Relaxed structures: Na3P

In Na3P, every Na atom was replaced by K, Rb or Cs. Each began in the structure of Na3P, and the atoms and the lattice relaxed within its symmetry.

Na3P (P6/mmm), relaxed in r2SCAN (VASP):
{"group": "P6/mmm", "cell": {"a": 5.062, "c": 5.48}, "sites": [["Na", "1a", 0, 0, 0], ["Na", "2d", "1/3", "2/3", 0.5], ["P", "1b", 0, 0, 0.5]]}

Na3P (P6/mmm), relaxed in PBEsol (VASP):
{"group": "P6/mmm", "cell": {"a": 5.058, "c": 5.464}, "sites": [["Na", "1a", 0, 0, 0], ["Na", "2d", "1/3", "2/3", 0.5], ["P", "1b", 0, 0, 0.5]]}

Na3P (P6/mmm), relaxed in LDA (GPAW):
{"group": "P6/mmm", "cell": {"a": 4.979, "c": 5.386}, "sites": [["Na", "1a", 0, 0, 0], ["Na", "2d", "1/3", "2/3", 0.5], ["P", "1b", 0, 0, 0.5]]}

K3P (P6/mmm), relaxed in r2SCAN (VASP):
{"group": "P6/mmm", "cell": {"a": 5.829, "c": 6.397}, "sites": [["K", "1a", 0, 0, 0], ["K", "2d", "1/3", "2/3", 0.5], ["P", "1b", 0, 0, 0.5]]}

K3P (P6/mmm), relaxed in PBEsol (VASP):
{"group": "P6/mmm", "cell": {"a": 5.778, "c": 6.319}, "sites": [["K", "1a", 0, 0, 0], ["K", "2d", "1/3", "2/3", 0.5], ["P", "1b", 0, 0, 0.5]]}

K3P (P6/mmm), relaxed in LDA (GPAW):
{"group": "P6/mmm", "cell": {"a": 5.636, "c": 6.184}, "sites": [["K", "1a", 0, 0, 0], ["K", "2d", "1/3", "2/3", 0.5], ["P", "1b", 0, 0, 0.5]]}

Rb3P (P6/mmm), relaxed in r2SCAN (VASP):
{"group": "P6/mmm", "cell": {"a": 6.143, "c": 6.751}, "sites": [["P", "1b", 0, 0, 0.5], ["Rb", "1a", 0, 0, 0], ["Rb", "2d", "1/3", "2/3", 0.5]]}

Rb3P (P6/mmm), relaxed in PBEsol (VASP):
{"group": "P6/mmm", "cell": {"a": 6.068, "c": 6.635}, "sites": [["P", "1b", 0, 0, 0.5], ["Rb", "1a", 0, 0, 0], ["Rb", "2d", "1/3", "2/3", 0.5]]}

Rb3P (P6/mmm), relaxed in LDA (GPAW):
{"group": "P6/mmm", "cell": {"a": 5.944, "c": 6.521}, "sites": [["P", "1b", 0, 0, 0.5], ["Rb", "1a", 0, 0, 0], ["Rb", "2d", "1/3", "2/3", 0.5]]}

Cs3P (P6/mmm), unstable to distortion according to a learned potential, relaxed in r2SCAN (VASP):
{"group": "P6/mmm", "cell": {"a": 6.494, "c": 7.088}, "sites": [["Cs", "1a", 0, 0, 0], ["Cs", "2d", "1/3", "2/3", 0.5], ["P", "1b", 0, 0, 0.5]]}

Cs3P (P6/mmm), unstable to distortion according to a learned potential, relaxed in PBEsol (VASP):
{"group": "P6/mmm", "cell": {"a": 6.371, "c": 6.906}, "sites": [["Cs", "1a", 0, 0, 0], ["Cs", "2d", "1/3", "2/3", 0.5], ["P", "1b", 0, 0, 0.5]]}

Cs3P (P6/mmm), unstable to distortion according to a learned potential, relaxed in LDA (GPAW):
{"group": "P6/mmm", "cell": {"a": 6.253, "c": 6.759}, "sites": [["Cs", "1a", 0, 0, 0], ["Cs", "2d", "1/3", "2/3", 0.5], ["P", "1b", 0, 0, 0.5]]}
